Relaxed structures: Li2O

In Li2O, a fraction x of the O atoms was replaced by S. Every composition used one cell of 12 atoms with 4 of these sites, and the atoms and the lattice relaxed.

Li2O (Fm-3m), relaxed in MS2 (GPAW):
{"group": "Fm-3m", "cell": {"a": 4.618}, "sites": [["Li", "8c", 0.25, 0.25, 0.25], ["O", "4a", 0, 0, 0]]}

Li8SO3 (Pm-3m), relaxed in PBE (VASP):
{"group": "Pm-3m", "cell": {"a": 4.931}, "sites": [["Li", "8g", 0.2642, 0.2642, 0.2642], ["O", "3c", 0, 0.5, 0.5], ["S", "1a", 0, 0, 0]]}

Li4SO (P4/mmm), relaxed in PBE (VASP):
{"group": "P4/mmm", "cell": {"a": 3.641, "c": 5.303}, "sites": [["Li", "4i", 0, 0.5, 0.2801], ["O", "1d", 0.5, 0.5, 0.5], ["S", "1a", 0, 0, 0]]}

Li4SO (P4/mmm), relaxed in MS2 (GPAW):
{"group": "P4/mmm", "cell": {"a": 3.632, "c": 5.283}, "sites": [["Li", "4i", 0, 0.5, 0.2803], ["O", "1d", 0.5, 0.5, 0.5], ["S", "1a", 0, 0, 0]]}

Li4SO (P4/mmm), relaxed in PBE+D3(BJ) (SIESTA):
{"group": "P4/mmm", "cell": {"a": 3.59, "c": 5.237}, "sites": [["Li", "4i", 0, 0.5, 0.2807], ["O", "1d", 0.5, 0.5, 0.5], ["S", "1a", 0, 0, 0]]}

Li8S3O (Pm-3m), relaxed in PBE (VASP):
{"group": "Pm-3m", "cell": {"a": 5.454}, "sites": [["Li", "8g", 0.2659, 0.2659, 0.2659], ["O", "1b", 0.5, 0.5, 0.5], ["S", "3d", 0, 0, 0.5]]}

Li2S (Fm-3m), relaxed in PBE+D3(BJ) (SIESTA):
{"group": "Fm-3m", "cell": {"a": 5.617}, "sites": [["Li", "8c", 0.25, 0.25, 0.25], ["S", "4a", 0, 0, 0]]}
